Relaxed structures: Nb4Mo3Ru2

Films of Nb4Mo3Ru2 were cut with (0001) or (10-10) faces. Each has the bulk's composition, and bare surfaces. Indices refer to the conventional cell of the ordered crystal (P-3m1). The in-plane lattice was held at the bulk's, and all atoms relaxed.

The (0001) surface of Nb4Mo3Ru2 (P-3m1), 8.2 Å film, relaxed in r2SCAN (VASP):
9
Lattice="4.4986 0 0 -2.2493 3.8959 0 0 0 20.358" pbc="T T F"
Mo 2.249 1.299 6.735
Nb 0 0 7.508
Ru 0 2.597 8.294
Nb 2.249 1.299 9.214
Mo 0 0 10.179
Nb 0 2.597 11.144
Ru 2.249 1.299 12.064
Nb 0 0 12.85
Mo 0 2.597 13.623

The (0001) surface of Nb4Mo3Ru2 (P-3m1), 8.2 Å film, relaxed in PBEsol (Quantum ESPRESSO):
9
Lattice="4.4623 0 0 -2.2312 3.8645 0 0 0 20.358" pbc="T T F"
Mo 2.231 1.288 6.769
Nb 0 0 7.527
Ru 0 2.576 8.298
Nb 2.231 1.288 9.236
Mo 0 0 10.179
Nb 0 2.576 11.122
Ru 2.231 1.288 12.06
Nb 0 0 12.831
Mo 0 2.576 13.589

The (10-10) surface of Nb4Mo3Ru2 (P-3m1), 7.7 Å film, relaxed in r2SCAN (VASP):
18
Lattice="4.4986 0 0 0 8.3051 0 0 0 19.4462" pbc="T T F"
Nb 0 0.945 6.574
Mo 0 3.779 6.67
Ru 0 6.417 6.785
Mo 2.249 0.056 7.739
Nb 2.249 2.744 7.734
Nb 2.249 5.548 7.695
Ru 0 1.803 9.038
Mo 0 4.559 9.083
Nb 0 7.398 9.086
Nb 2.249 0.907 10.36
Mo 2.249 3.747 10.363
Ru 2.249 6.502 10.408
Nb 0 5.561 11.712
Mo 0 8.249 11.707
Nb 0 2.757 11.752
Ru 2.249 1.888 12.661
Mo 2.249 4.526 12.776
Nb 2.249 7.36 12.873

The (10-10) surface of Nb4Mo3Ru2 (P-3m1), 7.7 Å film, relaxed in PBEsol (Quantum ESPRESSO):
18
Lattice="4.4623 0 0 0 8.2375 0 0 0 19.4462" pbc="T T F"
Nb 0 0.931 6.595
Mo 0 3.757 6.702
Ru 0 6.382 6.81
Nb 2.231 2.729 7.746
Nb 2.231 5.507 7.71
Mo 2.231 0.058 7.753
Ru 0 1.798 9.039
Mo 0 4.525 9.092
Nb 0 7.344 9.1
Nb 2.231 0.894 10.346
Mo 2.231 3.712 10.354
Ru 2.231 6.44 10.407
Nb 0 2.73 11.736
Nb 0 5.508 11.7
Mo 0 8.179 11.694
Ru 2.231 1.856 12.637
Mo 2.231 4.48 12.744
Nb 2.231 7.307 12.851
